Na2HfTaO6 (P4/mmm)

This crystal was modelled from K2HfTaO6 (Fm-3m) by rearranging the Hf and Ta atoms into a pattern of space group P4/mmm, then replacing K by Na.

Structure relaxed by PBEsol in the program VASP. Relaxed separately: the machine-learned potential MACE-MPA-0.

Computing times, on virtual CPUs of a shared Intel Xeon server
Method | k-points | One run
PBEsol (VASP) | 5×5×7 | 72 s on 1 CPU
r2SCAN (VASP) | 5×5×7 | 2.5 min on 1 CPU
MACE-MPA-0 | n/a | under 1 s on 1 CPU
One run is the wall time to compute the 10-atom cell from scratch, at fixed geometry with those k-points, plus any analysis of its bands, orbitals and charges, which differs between methods.

A machine-learned potential finds that this structure, once disturbed, distorts and gains at least 11 meV per atom. The density of states is a broadened average over interpolated bands, and can be 20% or more from the value at the Fermi level itself.

The crystal is tetragonal (P4/mmm). Its primitive cell in extended XYZ format, in Å:
10
Lattice="0 -4.0194 -4.0194 0 -4.0194 4.0194 -4.0195 0 0" pbc="T T T"
O -1.969 0 0
O -1.969 -4.019 0
O -3.979 -2.058 0
O -3.979 -5.981 0
O -3.979 -4.019 1.961
O -3.979 -4.019 -1.961
Na -1.969 -2.01 -2.01
Na -1.969 -2.01 2.01
Hf -3.979 0 0
Ta -3.979 -4.019 0

Property | Method and value
Formation energy (eV/atom) | PBEsol gives −2.628, MACE-MPA-0 gives −2.712
Volume per atom (Å³) | PBEsol gives 12.99, MACE-MPA-0 gives 13.37
Bulk modulus (GPa) | PBEsol gives 175, MACE-MPA-0 gives 157
Density of states at E_F (states/eV per atom) | PBEsol gives 0.53
Shear modulus (GPa) | PBEsol gives 90, MACE-MPA-0 gives 73
Debye temperature from elasticity (K) | PBEsol gives 528, MACE-MPA-0 gives 479
Highest phonon at Γ (cm⁻¹) | PBEsol gives 855, MACE-MPA-0 gives 793

It has no band gap in PBEsol, and the states at the Fermi level are mainly O p. The hybrid HSE06 in the program VASP has no result, as it failed a test of convergence.

At 0 K, PBEsol finds it unstable, with imaginary vibration at the zone centre (down to 90i cm⁻¹).